TiSn2S6 (P-3m1)

The starting structure is that of SnS2 (P-3m1), with 1/3 of the Sn replaced by Ti in one ordered arrangement.

The geometry is from PBE+D3(BJ) (VASP, 450 eV cutoff) under symmetry constraints. Single-point runs followed with the hybrid B3LYP (VASP) and r2SCAN+rVV10 (VASP).

Computing times, on virtual CPUs of a shared server
Method | k-points | One run
PBE+D3(BJ) (VASP) | 10×10×2 | 5.4 min on 1 CPU
r2SCAN+rVV10 (VASP) | 10×10×2 | 12 min on 2 CPUs
B3LYP (VASP) | 6×6×1 | 5.9 min on 4 CPUs
One run is the wall time to compute the 9-atom cell from scratch, at fixed geometry with those k-points, plus any analysis of its bands, orbitals and charges, which differs between methods.

The formation energy's elemental references include the S8 molecule. In PBE+D3(BJ), the valence edge lies off the points of symmetry and was only roughly located, which at times puts the hole mass 10% or more off.

Property | Method and value
Band gap (eV) | PBE+D3(BJ) gives 0.40, B3LYP gives 1.57, r2SCAN+rVV10 gives 0.63
Formation energy (eV/atom) | PBE+D3(BJ) gives −0.791
Volume per atom (Å³) | PBE+D3(BJ) gives 21.15
Harmonic-mean electron mass (m_e) | PBE+D3(BJ) gives 0.975
Harmonic-mean hole mass (m_e) | PBE+D3(BJ) gives 0.94

In PBE+D3(BJ) the gap is indirect; the valence edge is mainly S p; the conduction edge is mainly Ti d.

The crystal is trigonal (P-3m1). Its primitive cell in JSON:
{"lattice_angstrom": [[3.5779, 0.0, 0.0], [-1.7889, 3.0985, 0.0], [0.0, 0.0, 17.1695]], "species": ["S", "S", "S", "S", "S", "S", "Ti", "Sn", "Sn"], "fractional": [[0.3333, 0.6667, 0.9159], [0.6667, 0.3333, 0.0841], [0.3333, 0.6667, 0.2599], [0.6667, 0.3333, 0.4221], [0.3333, 0.6667, 0.5779], [0.6667, 0.3333, 0.7401], [0.0, 0.0, 0.5], [0.0, 0.0, 0.828], [0.0, 0.0, 0.172]]}

Ti has 6 S at 2.46 Å; Sn has 6 S at 2.56 Å.